Relaxed structures: SiO2

In SiO2, one Si atom in 8 was replaced by B, Ge or Sn. All runs used one cell of 24 atoms, in which the atoms and the lattice relaxed.

B substituting for Si in SiO2 (P42/mnm), 1 in 8, relaxed in LDA (VASP):
24
Lattice="4.1906 0 -4.2126 -4.1867 0 -4.2089 -0.0019 5.2947 4.2107" pbc="T T T"
O -0.782 1.339 -5.088
Si -0.07 0.006 -4.179
Si 0.035 2.653 -4.245
O 0.764 3.97 -3.522
O -3.357 1.303 -3.418
O 0.832 1.342 -3.42
O -1.251 0.076 -2.999
O 2.938 2.568 -3.001
O -1.281 2.657 -2.968
Si -2.061 1.266 -2.17
Si 2.127 1.378 -2.172
Si -2.08 3.97 -2.125
O 1.291 0.027 -1.342
O -2.898 2.617 -1.34
O 1.306 2.726 -1.261
B 1.976 3.97 -1.319
O 1.306 5.213 -1.261
O -0.784 1.305 -0.877
O 3.292 3.97 -0.889
O -0.825 3.97 -0.842
Si -0.072 2.638 0.031
Si -4.155 5.286 -0.033
O 0.798 3.97 0.808
O 2.906 5.282 1.241

Ge substituting for Si in SiO2 (P42/mnm), 1 in 8, relaxed in LDA (VASP):
{"group": "Immm", "cell": {"a": 5.917, "b": 5.938, "c": 10.793}, "sites": [["Ge", "2b", 0, 0.5, 0.5], ["O", "4g", 0, 0.1928, 0], ["O", "4h", 0, 0.1877, 0.5], ["O", "8l", 0, 0.1946, 0.2508], ["O", "8m", 0.1937, 0.5, 0.1242], ["O", "8m", 0.1995, 0.5, 0.3685], ["Si", "2d", 0, 0.5, 0], ["Si", "4i", 0, 0, 0.1262], ["Si", "4i", 0, 0, 0.3742], ["Si", "4j", 0, 0.5, 0.2476]]}

Sn substituting for Si in SiO2 (P42/mnm), 1 in 8, relaxed in LDA (VASP):
{"group": "Immm", "cell": {"a": 5.964, "b": 6.052, "c": 10.956}, "sites": [["O", "4g", 0, 0.1894, 0], ["O", "4h", 0, 0.1774, 0.5], ["O", "8l", 0, 0.1946, 0.2529], ["O", "8m", 0.1919, 0.5, 0.1225], ["O", "8m", 0.2064, 0.5, 0.3583], ["Si", "2d", 0, 0.5, 0], ["Si", "4i", 0, 0, 0.1293], ["Si", "4i", 0, 0, 0.3736], ["Si", "4j", 0, 0.5, 0.244], ["Sn", "2b", 0, 0.5, 0.5]]}
